Relaxed structures: SiSe

The crystal structure of SiSe was changed from Cmc21 to wurtzite, rocksalt or zinc blende. The composition was held, and the atoms and the lattice relaxed within each structure's symmetry.

SiSe (Cmc21), relaxed in LDA (GPAW):
{"group": "Cmc2_1", "cell": {"a": 3.483, "b": 13.323, "c": 3.933}, "sites": [["Se", "4a", 0, 0.3432, 0.5736], ["Si", "4a", 0, 0.0475, 0.9786]]}

SiSe (Cmc21), relaxed in BEEF-vdW (VASP):
{"group": "Cmc2_1", "cell": {"a": 3.54, "b": 15.173, "c": 4.013}, "sites": [["Se", "4a", 0, 0.3586, 0.9579], ["Si", "4a", 0, 0.0424, 0.4899]]}

SiSe (P63mc), unstable to distortion according to a learned potential, relaxed in r2SCAN+rVV10 (VASP):
{"group": "P6_3mc", "cell": {"a": 4.653, "c": 5.558}, "sites": [["Se", "2b", "1/3", "2/3", 0.4078], ["Si", "2b", "1/3", "2/3", 0.9682]]}

SiSe (P63mc), unstable to distortion according to a learned potential, relaxed in rev-vdW-DF2 (Quantum ESPRESSO):
{"group": "P6_3mc", "cell": {"a": 4.667, "c": 5.616}, "sites": [["Se", "2b", "1/3", "2/3", 0.41], ["Si", "2b", "1/3", "2/3", 0.966]]}

SiSe (P63mc), unstable to distortion according to a learned potential, relaxed in LDA (GPAW):
{"group": "P6_3mc", "cell": {"a": 4.564, "c": 5.438}, "sites": [["Se", "2b", "1/3", "2/3", 0.4163], ["Si", "2b", "1/3", "2/3", 0.9597]]}

SiSe (P63mc), unstable to distortion according to a learned potential, relaxed in BEEF-vdW (VASP):
{"group": "P6_3mc", "cell": {"a": 4.724, "c": 5.728}, "sites": [["Se", "2b", "1/3", "2/3", 0.4031], ["Si", "2b", "1/3", "2/3", 0.9729]]}

SiSe (P63mc), unstable to distortion according to a learned potential, relaxed in vdW-DF (SIESTA):
{"group": "P6_3mc", "cell": {"a": 4.832, "c": 5.881}, "sites": [["Se", "2b", "1/3", "2/3", 0.4021], ["Si", "2b", "1/3", "2/3", 0.9739]]}

SiSe (Fm-3m), unstable to distortion according to a learned potential, relaxed in r2SCAN+rVV10 (VASP):
{"group": "Fm-3m", "cell": {"a": 5.426}, "sites": [["Se", "4b", 0, 0, 0.5], ["Si", "4a", 0, 0, 0]]}

SiSe (Fm-3m), unstable to distortion according to a learned potential, relaxed in rev-vdW-DF2 (Quantum ESPRESSO):
{"group": "Fm-3m", "cell": {"a": 5.467}, "sites": [["Se", "4b", 0, 0, 0.5], ["Si", "4a", 0, 0, 0]]}

SiSe (Fm-3m), unstable to distortion according to a learned potential, relaxed in LDA (GPAW):
{"group": "Fm-3m", "cell": {"a": 5.352}, "sites": [["Se", "4b", 0, 0, 0.5], ["Si", "4a", 0, 0, 0]]}

SiSe (Fm-3m), unstable to distortion according to a learned potential, relaxed in BEEF-vdW (VASP):
{"group": "Fm-3m", "cell": {"a": 5.5}, "sites": [["Se", "4b", 0, 0, 0.5], ["Si", "4a", 0, 0, 0]]}

SiSe (Fm-3m), unstable to distortion according to a learned potential, relaxed in vdW-DF (SIESTA):
{"group": "Fm-3m", "cell": {"a": 5.663}, "sites": [["Se", "4b", 0, 0, 0.5], ["Si", "4a", 0, 0, 0]]}

SiSe (F-43m), unstable to distortion according to a learned potential, relaxed in r2SCAN+rVV10 (VASP):
{"group": "F-43m", "cell": {"a": 6.071}, "sites": [["Se", "4d", 0.25, 0.25, 0.75], ["Si", "4a", 0, 0, 0]]}

SiSe (F-43m), unstable to distortion according to a learned potential, relaxed in rev-vdW-DF2 (Quantum ESPRESSO):
{"group": "F-43m", "cell": {"a": 6.116}, "sites": [["Se", "4d", 0.25, 0.25, 0.75], ["Si", "4a", 0, 0, 0]]}

SiSe (F-43m), unstable to distortion according to a learned potential, relaxed in LDA (GPAW):
{"group": "F-43m", "cell": {"a": 5.968}, "sites": [["Se", "4d", 0.25, 0.25, 0.75], ["Si", "4a", 0, 0, 0]]}

SiSe (F-43m), unstable to distortion according to a learned potential, relaxed in BEEF-vdW (VASP):
{"group": "F-43m", "cell": {"a": 6.182}, "sites": [["Se", "4d", 0.25, 0.25, 0.75], ["Si", "4a", 0, 0, 0]]}

SiSe (F-43m), unstable to distortion according to a learned potential, relaxed in vdW-DF (SIESTA):
{"group": "F-43m", "cell": {"a": 6.348}, "sites": [["Se", "4d", 0.25, 0.25, 0.75], ["Si", "4a", 0, 0, 0]]}
